Pb3ZnS4 (Pmm2)

This crystal was modelled from Pb3HgS4 (Pmm2; itself made from PbS by substitution) by replacing Hg by Zn.

How was it computed?
VASP relaxed the cell in r2SCAN, with PBE PAW potentials (S, Zn, Pb_d), a 450 eV cutoff, Gaussian smearing of 0.02 eV. That geometry also served for the hybrid HSE06 (VASP). A copy was also relaxed with PBEsol (VASP).

Computing times, on virtual CPUs of a shared Intel Xeon server
Method | k-points | One run
r2SCAN (VASP) | 6×2×6 | not given
r2SCAN (GPAW) | 6×2×6 | 3.1 min on 8 CPUs
PBEsol (VASP) | 6×2×6 | not given
MS0 (VASP) | 6×2×6 | not given
mBJ (VASP) | 6×2×6 | not given
HSE06 (VASP) | 4×1×4 | not given
HSEsol (VASP) | 4×1×4 | not given
One run is the wall time to compute the 8-atom cell from scratch, at fixed geometry with those k-points, plus any analysis of its bands, orbitals and charges, which differs between methods.

A machine-learned potential finds that this structure, once disturbed, distorts and gains at least 17 meV per atom. Spin-orbit coupling is left out of the properties listed below, though the crystal holds Pb. The formation energy's elemental references include the S8 molecule.

Where are the atoms?
The crystal is orthorhombic (Pmm2). Its primitive cell in JSON:
{"lattice_angstrom": [[4.1172, 0.0, 0.0], [0.0, 11.3836, 0.0], [0.0, 0.0, 4.3579]], "species": ["S", "S", "S", "S", "Zn", "Pb", "Pb", "Pb"], "fractional": [[0.5, 0.0, 0.8547], [0.0, 0.2115, 0.2698], [0.5, 0.5, 0.8153], [0.0, 0.7885, 0.2698], [0.0, 0.0, 0.1204], [0.5, 0.2347, 0.716], [0.0, 0.5, 0.238], [0.5, 0.7653, 0.716]]}

What is known of its stability?
At 0 K, the machine-learned potential PET-OMat-S finds it unstable, with imaginary vibration at the zone centre (down to 31i cm⁻¹).

What does the calculation predict?
Property | r2SCAN | HSE06 | PBEsol
Band gap (eV) | 0.82 | 1.09 | 0.25
Formation energy (eV/atom) | −0.637 | n/a | −0.504
Volume per atom (Å³) | 25.53 | n/a | 24.38
Harmonic-mean electron mass (m_e) | 0.252 | n/a | n/a

In r2SCAN the gap is direct; the valence edge is mainly S p and Pb s; the conduction edge is mainly Pb p and S s.